Relaxed structures: Li3Zr2Ir3B

A uniaxial stress strained Li3Zr2Ir3B along [0001]. Positive strain is tensile. Indices refer to the conventional cell of the ordered crystal (R3m). The atoms and the rest of the lattice relaxed, so that the only stress is the imposed one.

Li3Zr2Ir3B (R3m), -0.75% uniaxial strain along [0001], relaxed in PBEsol (VASP):
{"group": "R3m", "cell": {"a": 5.697, "c": 13.169}, "sites": [["B", "3a", 0, 0, 0.0203], ["Ir", "9b", 0.0062, 0.5031, 0.2553], ["Li", "9b", 0.1948, 0.3897, 0.0792], ["Zr", "3a", 0, 0, 0.2177], ["Zr", "3a", 0, 0, 0.7584]]}

Li3Zr2Ir3B (R3m), -1.5% uniaxial strain along [0001], relaxed in PBEsol (VASP):
{"group": "R3m", "cell": {"a": 5.708, "c": 13.07}, "sites": [["B", "3a", 0, 0, 0.0208], ["Ir", "9b", 0.0061, 0.5031, 0.2554], ["Li", "9b", 0.1952, 0.3904, 0.0791], ["Zr", "3a", 0, 0, 0.2173], ["Zr", "3a", 0, 0, 0.7582]]}

Li3Zr2Ir3B (R3m), -2.25% uniaxial strain along [0001], relaxed in PBEsol (VASP):
{"group": "R3m", "cell": {"a": 5.721, "c": 12.97}, "sites": [["B", "3a", 0, 0, 0.0212], ["Ir", "9b", 0.0061, 0.503, 0.2555], ["Li", "9b", 0.1955, 0.391, 0.0791], ["Zr", "3a", 0, 0, 0.217], ["Zr", "3a", 0, 0, 0.758]]}

Li3Zr2Ir3B (R3m), -2.25% uniaxial strain along [0001], other dimensions held, relaxed in PBEsol (VASP):
{"group": "R3m", "cell": {"a": 5.686, "c": 12.97}, "sites": [["B", "3a", 0, 0, 0.0217], ["Ir", "9b", 0.0062, 0.5031, 0.2553], ["Li", "9b", 0.1957, 0.3915, 0.0791], ["Zr", "3a", 0, 0, 0.217], ["Zr", "3a", 0, 0, 0.758]]}
